Computed properties of Li4AgCuBi2 (R3m)

The starting structure is that of Li2AgSb (F-43m), with Sb replaced by Bi and half of the Ag replaced by Cu in one ordered arrangement.

Method
PBEsol: plane-wave DFT (VASP), gave the structure
PET-OMat-S: machine-learned potential, relaxed for itself

Computing times, on virtual CPUs of a shared server
Method | k-points | One run
PBEsol (VASP) | 10×10×10 | 2.1 min on 6 CPUs
SCAN (VASP) | 10×10×10 | 13 min on 4 CPUs
PET-OMat-S | n/a | under 1 s on 1 CPU
One run is the wall time to compute the 8-atom cell from scratch, at fixed geometry with those k-points, plus any analysis of its bands, orbitals and charges, which differs between methods.

The density of states is a broadened average over interpolated bands, and can be 20% or more from the value at the Fermi level itself.

Structure
The crystal is trigonal (R3m). Its primitive cell in fractional coordinates:
a, b, c = 4.655, 4.655, 8.058 Å; α, β, γ = 106.79°, 106.79°, 60°
Li 0.8719 0.8719 0.6158
Li 0.2518 0.2518 0.7553
Li 0.3776 0.3776 0.1329
Li 0.7475 0.7475 0.2426
Cu 0.6268 0.6268 0.8804
Ag 0.1234 0.1234 0.3702
Bi 0.9959 0.9959 0.9876
Bi 0.5051 0.5051 0.5153

Stability
At 0 K, PET-OMat-S finds a vibration that is very soft or unstable.

Properties
Property | PBEsol | PET-OMat-S
Formation energy (eV/atom) | −0.340 | −0.306
Bulk modulus (GPa) | n/a | 42
Density of states within 0.4 eV of E_F (states/eV per atom) | 0.08 | n/a